Relaxed structures: CsMg2Zn2As3

In CsMg2Zn2As3, every Zn atom was replaced by Be, Cu, Cd or Hg. Each began in the structure of CsMg2Zn2As3, and the atoms and the lattice relaxed within its symmetry.

CsMg2Be2As3 (Pmmm), unstable to distortion according to a learned potential, relaxed in PBEsol (VASP):
{"group": "Pmmm", "cell": {"a": 3.968, "b": 4.32, "c": 10.563}, "sites": [["As", "1c", 0, 0, 0.5], ["As", "2t", 0.5, 0.5, 0.2225], ["Be", "2r", 0, 0.5, 0.3401], ["Cs", "1a", 0, 0, 0], ["Mg", "2s", 0.5, 0, 0.3468]]}

CsMg2Cu2As3 (Pmmm), relaxed in PBEsol (VASP):
{"group": "Pmmm", "cell": {"a": 3.858, "b": 4.339, "c": 10.824}, "sites": [["As", "1c", 0, 0, 0.5], ["As", "2t", 0.5, 0.5, 0.2163], ["Cs", "1a", 0, 0, 0], ["Cu", "2r", 0, 0.5, 0.3641], ["Mg", "2s", 0.5, 0, 0.3409]]}

CsMg2Cd2As3 (Pmmm), held on the lattice of CsMg2Zn2As3, relaxed in r2SCAN (VASP):
{"group": "Pmmm", "cell": {"a": 4.212, "b": 4.413, "c": 10.792}, "sites": [["As", "1c", 0, 0, 0.5], ["As", "2t", 0.5, 0.5, 0.2005], ["Cd", "2r", 0, 0.5, 0.3416], ["Cs", "1a", 0, 0, 0], ["Mg", "2s", 0.5, 0, 0.3366]]}

CsMg2Cd2As3 (Pmmm), held on the lattice of CsMg2Zn2As3, relaxed in PBEsol (VASP):
{"group": "Pmmm", "cell": {"a": 4.194, "b": 4.381, "c": 10.604}, "sites": [["As", "1c", 0, 0, 0.5], ["As", "2t", 0.5, 0.5, 0.1933], ["Cd", "2r", 0, 0.5, 0.3387], ["Cs", "1a", 0, 0, 0], ["Mg", "2s", 0.5, 0, 0.3342]]}
